Relaxed structures: Pt3Cu2Al2

The amount of Ag in Pt3Cu2Al2 was varied, by putting it in place of one Pt atom (next to 3 Al, 3 Cu and 6 Pt) in cells of 28 and 14 atoms. In each cell the atoms and the lattice relaxed.

Pt3Cu2Al2 (R3m), relaxed in PBEsol:
{"group": "R3m", "cell": {"a": 2.792, "c": 43.419}, "sites": [["Al", "3a", 0, 0, 0.0014], ["Al", "3a", 0, 0, 0.1422], ["Cu", "3a", 0, 0, 0.4302], ["Cu", "3a", 0, 0, 0.8541], ["Pt", "3a", 0, 0, 0.29], ["Pt", "3a", 0, 0, 0.5686], ["Pt", "3a", 0, 0, 0.7136]]}

Ag substituting for Pt (next to 3 Al, 3 Cu and 6 Pt) in Pt3Cu2Al2 (R3m), 8.33% Ag, relaxed in r2SCAN:
{"group": "R3m", "cell": {"a": 5.609, "c": 43.829}, "sites": [["Ag", "3a", 0, 0, 0.7807], ["Al", "3a", 0, 0, 0.356], ["Al", "3a", 0, 0, 0.499], ["Al", "9b", 0.1668, 0.3335, 0.6915], ["Al", "9b", 0.1682, 0.3363, 0.8325], ["Cu", "3a", 0, 0, 0.0706], ["Cu", "3a", 0, 0, 0.6463], ["Cu", "9b", 0.0049, 0.5024, 0.6459], ["Cu", "9b", 0.0232, 0.5116, 0.069], ["Pt", "3a", 0, 0, 0.2102], ["Pt", "3a", 0, 0, 0.9316], ["Pt", "9b", 0.0001, 0.5001, 0.2099], ["Pt", "9b", 0.0004, 0.5002, 0.7878], ["Pt", "9b", 0.1667, 0.3335, 0.2651]]}

Ag substituting for Pt (next to 3 Al, 3 Cu and 6 Pt) in Pt3Cu2Al2 (R3m), 8.33% Ag, relaxed in PBEsol:
{"group": "R3m", "cell": {"a": 5.584, "c": 43.653}, "sites": [["Ag", "3a", 0, 0, 0.7811], ["Al", "3a", 0, 0, 0.3561], ["Al", "3a", 0, 0, 0.499], ["Al", "9b", 0.1667, 0.3334, 0.6915], ["Al", "9b", 0.168, 0.336, 0.8325], ["Cu", "3a", 0, 0, 0.0705], ["Cu", "3a", 0, 0, 0.6462], ["Cu", "9b", 0.0046, 0.5023, 0.6458], ["Cu", "9b", 0.0214, 0.5107, 0.0692], ["Pt", "3a", 0, 0, 0.2106], ["Pt", "3a", 0, 0, 0.9314], ["Pt", "9b", 0.0001, 0.5001, 0.2103], ["Pt", "9b", 0.0004, 0.5002, 0.7874], ["Pt", "9b", 0.1667, 0.3334, 0.265]]}

Ag substituting for Pt (next to 3 Al, 3 Cu and 6 Pt) in Pt3Cu2Al2 (R3m), 16.7% Ag, relaxed in r2SCAN:
14
Lattice="-2.8009 0 0 1.4004 -2.4256 0 0 1.6171 29.4382" pbc="T T T"
Ag 0 -1.617 2.181
Cu -1.4 -0.809 4.402
Al 0 0 6.383
Cu 0 -1.617 8.361
Pt -1.4 -0.809 10.451
Pt 0 0 12.87
Al -1.4 0.809 14.802
Pt -1.4 -0.809 16.769
Cu 0 0 18.958
Al -1.4 0.809 20.937
Cu -1.4 -0.809 22.905
Pt 0 0 24.995
Pt -1.4 0.809 27.407
Al -1.4 -0.809 29.364

Ag substituting for Pt (next to 3 Al, 3 Cu and 6 Pt) in Pt3Cu2Al2 (R3m), 16.7% Ag, relaxed in PBEsol:
14
Lattice="-2.7881 0 0 1.394 -2.4145 0 0 1.6097 29.3047" pbc="T T T"
Ag 0 -1.61 2.168
Cu -1.394 -0.805 4.367
Al 0 0 6.344
Cu 0 -1.61 8.318
Pt -1.394 -0.805 10.402
Pt 0 0 12.784
Al -1.394 0.805 14.73
Pt -1.394 -0.805 16.706
Cu 0 0 18.877
Al -1.394 0.805 20.851
Cu -1.394 -0.805 22.816
Pt 0 0 24.899
Pt -1.394 0.805 27.277
Al -1.394 -0.805 29.246
